Orthorhombic Nb2Sn3 from first principles

The starting structure is a calculated one from the Open Quantum Materials Database.

Structure relaxed by r2SCAN in our DFT code. Also run on that structure: the hybrid HSE06 (our DFT code). Relaxed separately: PBEsol (our DFT code).

Computing times, on virtual CPUs of a shared AMD EPYC server
Method | k-points | One run
r2SCAN (our DFT code) | 5×5×4 | 94 s on 2 CPUs
r2SCAN (VASP) | 5×5×4 | not given
PBEsol (our DFT code) | 5×5×4 | 1.7 min on 1 CPU
HSE06 (our DFT code) | 5×5×4 | 2.1 min on 16 CPUs
HISS (our DFT code) | 5×5×4 | 78 s on 16 CPUs
One run is the wall time to compute the 20-atom cell from scratch, at fixed geometry with those k-points, plus any analysis of its bands, orbitals and charges, which differs between methods.

HSE06 tends to make a metal's bands too wide and its moments too large, so a GGA is often nearer to measurement. The density of states is a broadened average over interpolated bands, and can be 20% or more from the value at the Fermi level itself.

The crystal is orthorhombic (Cmce). Its primitive cell in extended XYZ format, in Å:
20
Lattice="2.9298 -10.2489 0 2.9298 10.2489 0 0 0 7.1411" pbc="T T T"
Nb 4.395 3.451 5.356
Nb 1.465 -3.451 1.785
Nb 4.395 -3.451 1.785
Nb 1.465 3.451 5.356
Nb 2.93 1.581 0.453
Nb 2.93 -1.581 6.688
Nb 2.93 8.668 4.023
Nb 2.93 -8.668 3.118
Sn 4.395 0.538 5.356
Sn 1.465 -0.538 1.785
Sn 4.395 -0.538 1.785
Sn 1.465 0.538 5.356
Sn 2.93 2.517 3.059
Sn 2.93 -2.517 4.082
Sn 2.93 7.731 6.63
Sn 2.93 -7.731 0.511
Sn 2.93 4.52 0.56
Sn 2.93 -4.52 6.581
Sn 2.93 5.729 4.131
Sn 2.93 -5.729 3.011

Property | Method and value
Formation energy (eV/atom) | r2SCAN gives −0.113, PBEsol gives −0.190
Volume per atom (Å³) | r2SCAN gives 21.44, PBEsol gives 20.92
Bulk modulus (GPa) | PBEsol gives 124
Density of states within 0.4 eV of E_F (states/eV per atom) | r2SCAN gives 0.54, HSE06 gives 0.44, PBEsol gives 0.57

It has no band gap in r2SCAN, and the states at the Fermi level are mainly Nb d and Sn p. It has none in HSE06 or HISS either.

At 0 K, PBEsol finds no imaginary vibration at the zone centre.